Computed properties of Fe8P2Sb5As (Cm)

Fe8P2Sb5As was modelled from Mn4PAs3 (Pm) by replacing 83.3% of the As by Sb in an ordered pattern, then replacing Mn by Fe.

Method
Our DFT code relaxed the cell in PBEsol, with our DFT code's soft PAW datasets, plane waves to 420 eV, Gaussian smearing of 0.1 eV. That geometry also served for the hybrid HSE06 (our DFT code), mBEEF (VASP) and the hybrid HISS (our DFT code).

Computing times, on virtual CPUs of a shared AMD EPYC server
Method | k-points | One run
PBEsol (our DFT code) | 6×6×6 | 5 min on 4 CPUs
mBEEF (VASP) | 6×6×6 | not given
HSE06 (our DFT code) | 6×6×6 | 7.5 min on 16 CPUs
HISS (our DFT code) | 6×6×6 | 9.8 min on 16 CPUs
PBEsol+DMFT (w2dynamics) | 6×6×6 | not given
One run is the wall time to compute the 16-atom cell from scratch, at fixed geometry with those k-points, plus any analysis of its bands, orbitals and charges, which differs between methods. DMFT's k-points and times are for primitive cells, which can have fewer atoms, and one run covers its bands and all the iterations of its loop.

HSE06 tends to make a metal's bands too wide and its moments too large, so a GGA is often nearer to measurement. HISS tends to make a metal's bands too wide and its moments too large, so a GGA is often nearer to measurement. mBEEF is a meta-GGA that was fitted to molecules, solids and adsorption together. HISS is a doubly range-separated hybrid on PBE, with exact exchange only at middle range. The density of states is a broadened average over interpolated bands, and can be 20% or more from the value at the Fermi level itself. The spins were started parallel, and another order may lie lower.

Structure
The crystal is monoclinic (Cm). Its primitive cell in extended XYZ format, in Å:
16
Lattice="0.0218 3.3167 5.6018 -0.0218 3.3167 -5.6018 -6.2998 -3.3167 -0.0167" pbc="T T T"
P -1.3 1.658 1.096
P -1.189 4.975 1.292
Fe -0.172 3.22 -5.523
Fe -0.151 3.413 0.079
Fe -0.614 3.556 -2.911
Fe -0.592 3.077 2.691
Fe -3.922 1.658 -0.155
Fe -3.917 -1.658 -0.123
Fe -2.909 1.658 2.581
Fe -2.828 1.658 -2.968
Sb -4.502 -0.04 1.654
Sb -4.524 0.04 -3.948
Sb -2.362 3.351 -1.115
Sb -2.362 -0.034 -1.115
Sb -5.698 -1.658 -1.733
As -5.644 1.658 -1.583

Properties
Property | Method and value
Spin moment per atom (μB) | HSE06 gives 0.96, mBEEF gives 0.58, HISS gives 1.00
Density of states within 0.4 eV of E_F (states/eV per atom) | HSE06 gives 0.31, mBEEF gives 0.50, HISS gives 0.23

r2SCAN in the program GPAW has no result, as it didn't converge within the allowed steps. The machine-learned potential SevenNet-0 has no result, as it relaxes the crystal to another structure. Dynamical mean-field theory (PBEsol+DMFT in w2dynamics; U = 6.6 eV and J = 0.82 eV on Fe d; a static U of 2 eV on As p and 2 eV on P p and 2 eV on Sb p) describes the paramagnet at 600 K. Such results depend on U and J, and some true Mott insulators stay metals. The paramagnet is a metal whose quasiparticles are damped, so its mass enhancement is rough. It has a mass enhancement of 2.2 and unscreened d moments of up to 0.8 μB.